Relaxed structures: InAlAsSb

One point defect at a time was put into InAlAsSb: Al vacancy; Al-on-As antisite; Al-on-Sb antisite. The perfect cell has 36 atoms. Its lattice was held, and the atoms relaxed.

InAlAsSb (P3m1), relaxed in BEEF-vdW (VASP):
{"group": "P3m1", "cell": {"a": 4.4, "c": 7.233}, "sites": [["Al", "1c", "2/3", "1/3", 0.0025], ["As", "1c", "2/3", "1/3", 0.3477], ["In", "1b", "1/3", "2/3", 0.4753], ["Sb", "1b", "1/3", "2/3", 0.8745]]}

A neutral Al vacancy in InAlAsSb (P3m1), 36-atom cell, relaxed in r2SCAN (our DFT code):
{"group": "R3m", "cell": {"a": 12.994, "c": 21.338}, "sites": [["Al", "3a", 0, 0, 0.443], ["Al", "3a", 0, 0, 0.7759], ["Al", "18c", 0.0041, 0.3368, 0.7763], ["As", "3a", 0, 0, 0.0105], ["As", "3a", 0, 0, 0.3278], ["As", "3a", 0, 0, 0.6607], ["As", "18c", 0.0009, 0.3354, 0.6607], ["In", "9b", 0.1051, 0.2103, 0.9542], ["In", "9b", 0.1101, 0.555, 0.2866], ["In", "9b", 0.1111, 0.2221, 0.2842], ["Sb", "9b", 0.1035, 0.2071, 0.1513], ["Sb", "9b", 0.1107, 0.2214, 0.8203], ["Sb", "9b", 0.111, 0.2219, 0.4867]]}

A neutral Al vacancy in InAlAsSb (P3m1), 36-atom cell, relaxed in PBEsol (our DFT code):
{"group": "R3m", "cell": {"a": 12.953, "c": 21.248}, "sites": [["Al", "3a", 0, 0, 0.4434], ["Al", "3a", 0, 0, 0.7759], ["Al", "18c", 0.0049, 0.3381, 0.7767], ["As", "3a", 0, 0, 0.0158], ["As", "3a", 0, 0, 0.3277], ["As", "3a", 0, 0, 0.6605], ["As", "18c", 0.0002, 0.3349, 0.6604], ["In", "9b", 0.1047, 0.2094, 0.9554], ["In", "9b", 0.1098, 0.5549, 0.2867], ["In", "9b", 0.1104, 0.2207, 0.2827], ["Sb", "9b", 0.0983, 0.1965, 0.1488], ["Sb", "9b", 0.1107, 0.2214, 0.821], ["Sb", "9b", 0.1111, 0.5555, 0.1534]]}

A neutral Al vacancy in InAlAsSb (P3m1), 36-atom cell, relaxed in BEEF-vdW (VASP):
{"group": "R3m", "cell": {"a": 13.201, "c": 21.7}, "sites": [["Al", "3a", 0, 0, 0.4423], ["Al", "3a", 0, 0, 0.776], ["Al", "18c", 0.0034, 0.3357, 0.7762], ["As", "3a", 0, 0, 0.0146], ["As", "3a", 0, 0, 0.3277], ["As", "3a", 0, 0, 0.6613], ["As", "18c", 0.0007, 0.3324, 0.9944], ["In", "9b", 0.1048, 0.2096, 0.9549], ["In", "9b", 0.1105, 0.5552, 0.2864], ["In", "9b", 0.1111, 0.2222, 0.2837], ["Sb", "9b", 0.1045, 0.209, 0.15], ["Sb", "9b", 0.1105, 0.2209, 0.8202], ["Sb", "9b", 0.1107, 0.2214, 0.4861]]}

A neutral Al-on-As antisite in InAlAsSb (P3m1), 36-atom cell, spin-polarized, relaxed in r2SCAN (our DFT code):
{"group": "R3m", "cell": {"a": 12.994, "c": 21.338}, "sites": [["Al", "3a", 0, 0, 0.1096], ["Al", "3a", 0, 0, 0.3318], ["Al", "3a", 0, 0, 0.4505], ["Al", "3a", 0, 0, 0.7768], ["Al", "18c", 0, 0.3337, 0.1097], ["As", "3a", 0, 0, 0.6611], ["As", "3a", 0, 0, 0.9941], ["As", "18c", 0.0005, 0.3344, 0.9945], ["In", "9b", 0.11, 0.555, 0.287], ["In", "9b", 0.1105, 0.221, 0.2842], ["In", "9b", 0.1107, 0.5553, 0.6194], ["Sb", "9b", 0.1087, 0.5543, 0.155], ["Sb", "9b", 0.11, 0.555, 0.8184], ["Sb", "9b", 0.111, 0.5555, 0.4864]]}

A neutral Al-on-As antisite in InAlAsSb (P3m1), 36-atom cell, spin-polarized, relaxed in PBEsol (our DFT code) (doubtful):
{"group": "R3m", "cell": {"a": 12.953, "c": 21.248}, "sites": [["Al", "3a", 0, 0, 0.1092], ["Al", "3a", 0, 0, 0.3333], ["Al", "3a", 0, 0, 0.451], ["Al", "3a", 0, 0, 0.7769], ["Al", "18c", 0.0004, 0.3342, 0.1098], ["As", "3a", 0, 0, 0.6609], ["As", "3a", 0, 0, 0.9934], ["As", "18c", 0.0006, 0.3319, 0.3275], ["In", "9b", 0.1096, 0.5548, 0.2877], ["In", "9b", 0.1099, 0.2198, 0.2835], ["In", "9b", 0.1105, 0.5553, 0.6193], ["Sb", "9b", 0.1084, 0.5542, 0.1558], ["Sb", "9b", 0.1101, 0.555, 0.818], ["Sb", "9b", 0.1109, 0.5554, 0.4863]]}

A neutral Al-on-As antisite in InAlAsSb (P3m1), 36-atom cell, spin-polarized, relaxed in BEEF-vdW (VASP) (doubtful):
{"group": "R3m", "cell": {"a": 13.201, "c": 21.7}, "sites": [["Al", "3a", 0, 0, 0.1087], ["Al", "3a", 0, 0, 0.3348], ["Al", "3a", 0, 0, 0.4503], ["Al", "3a", 0, 0, 0.7771], ["Al", "18c", 0.0005, 0.3345, 0.1098], ["As", "3a", 0, 0, 0.6621], ["As", "3a", 0, 0, 0.9939], ["As", "18c", 0.0007, 0.3318, 0.3284], ["In", "9b", 0.1096, 0.2192, 0.2828], ["In", "9b", 0.1099, 0.5549, 0.2874], ["In", "9b", 0.1105, 0.5552, 0.6192], ["Sb", "9b", 0.1088, 0.5544, 0.1555], ["Sb", "9b", 0.11, 0.555, 0.8172], ["Sb", "9b", 0.1108, 0.5554, 0.4858]]}

A neutral Al-on-Sb antisite in InAlAsSb (P3m1), 36-atom cell, spin-polarized, relaxed in r2SCAN (our DFT code):
{"group": "R3m", "cell": {"a": 12.994, "c": 21.338}, "sites": [["Al", "3a", 0, 0, 0.2659], ["Al", "9b", 0.2171, 0.1085, 0.2188], ["Al", "9b", 0.2221, 0.4442, 0.2225], ["Al", "9b", 0.2222, 0.4444, 0.5547], ["As", "9b", 0.2187, 0.1093, 0.4411], ["As", "9b", 0.2215, 0.443, 0.7709], ["As", "9b", 0.2219, 0.4438, 0.4396], ["In", "3a", 0, 0, 0.0636], ["In", "3a", 0, 0, 0.3894], ["In", "3a", 0, 0, 0.7313], ["In", "18c", 0.0038, 0.3357, 0.0646], ["Sb", "3a", 0, 0, 0.5989], ["Sb", "3a", 0, 0, 0.9309], ["Sb", "18c", 0.0027, 0.3356, 0.9317]]}

A neutral Al-on-Sb antisite in InAlAsSb (P3m1), 36-atom cell, spin-polarized, relaxed in PBEsol (our DFT code):
{"group": "R3m", "cell": {"a": 12.953, "c": 21.248}, "sites": [["Al", "3a", 0, 0, 0.2661], ["Al", "9b", 0.2167, 0.1083, 0.2185], ["Al", "9b", 0.2221, 0.4442, 0.2229], ["Al", "9b", 0.2221, 0.4443, 0.5548], ["As", "9b", 0.2181, 0.109, 0.4409], ["As", "9b", 0.2214, 0.4427, 0.7702], ["As", "9b", 0.2219, 0.4438, 0.4392], ["In", "3a", 0, 0, 0.0636], ["In", "3a", 0, 0, 0.3898], ["In", "3a", 0, 0, 0.7317], ["In", "18c", 0.0041, 0.336, 0.0647], ["Sb", "3a", 0, 0, 0.5992], ["Sb", "3a", 0, 0, 0.9309], ["Sb", "18c", 0.0033, 0.3359, 0.9318]]}

A neutral Al-on-Sb antisite in InAlAsSb (P3m1), 36-atom cell, spin-polarized, relaxed in BEEF-vdW (VASP):
{"group": "R3m", "cell": {"a": 13.201, "c": 21.7}, "sites": [["Al", "3a", 0, 0, 0.2643], ["Al", "9b", 0.2179, 0.109, 0.2189], ["Al", "9b", 0.2219, 0.1109, 0.8879], ["Al", "9b", 0.2221, 0.1111, 0.5556], ["As", "9b", 0.2176, 0.1088, 0.4413], ["As", "9b", 0.2213, 0.4426, 0.7716], ["As", "9b", 0.222, 0.444, 0.44], ["In", "3a", 0, 0, 0.0638], ["In", "3a", 0, 0, 0.3879], ["In", "3a", 0, 0, 0.7313], ["In", "18c", 0.0041, 0.3359, 0.0648], ["Sb", "3a", 0, 0, 0.5985], ["Sb", "3a", 0, 0, 0.9308], ["Sb", "18c", 0.0023, 0.3356, 0.9315]]}
